Crystal record: CsRbNa2Cd2O4 (Cm)

CsRbNa2Cd2O4 was built from CsLiCdO2 (P-1) by replacing Li by Na, then replacing 50% of the Cs by Rb in an ordered pattern.

Method
r2SCAN: meta-GGA DFT (our DFT code), gave the structure
HSE06: hybrid DFT (VASP), at the r2SCAN geometry
PBEsol: plane-wave DFT (our DFT code), relaxed for itself

Computing times, on virtual CPUs of a shared AMD EPYC server
Method | k-points | One run
r2SCAN (our DFT code) | 7×7×3 | 1.7 min on 1 CPU
PBEsol (our DFT code) | 7×7×3 | 88 s on 1 CPU
r2SCAN+D3(BJ) (our DFT code) | 7×7×3 | 60 s on 1 CPU
LMBJ (VASP) | 7×7×3 | not given
HISS (our DFT code) | 4×4×2 | 88 s on 1 CPU
HSE06 (VASP) | 4×4×2 | not given
One run is the wall time to compute the 10-atom cell from scratch, at fixed geometry with those k-points, plus any analysis of its bands, orbitals and charges, which differs between methods.

Structure
The crystal is monoclinic (Cm). Its primitive cell in extended XYZ format, in Å:
10
Lattice="3.8973 0.0009 -0.0148 1.9467 6.0887 -0.1387 0.0299 1.6325 7.9698" pbc="T T T"
Na 0.991 1.716 4.378
Na 4.883 5.988 3.416
O 0.998 2.979 6.316
O 4.876 4.696 1.525
O 2.938 5.485 4.365
O 2.935 2.19 3.401
Cd 2.931 4.122 2.409
Cd 2.943 3.592 5.415
Rb 0.978 1.441 1.146
Cs 4.896 6.402 6.71

Stability
At 0 K, r2SCAN finds no imaginary vibration at the zone centre, though PBEsol finds almost no stiffness against one strain.

Properties
Band gap (eV): r2SCAN gives 1.50, HSE06 gives 2.39, PBEsol gives 1.04
Formation energy (eV/atom): r2SCAN gives −1.288, PBEsol gives −1.158
Volume per atom (Å³): r2SCAN gives 18.99, PBEsol gives 18.82
Mean static permittivity: r2SCAN gives 12.2

In r2SCAN the gap is nearly direct; the valence edge is mainly O p. LMBJ in the program VASP disagrees on the band gap, giving 3.08 eV. The hybrid HISS in our DFT code disagrees on the band gap, giving 3.07 eV.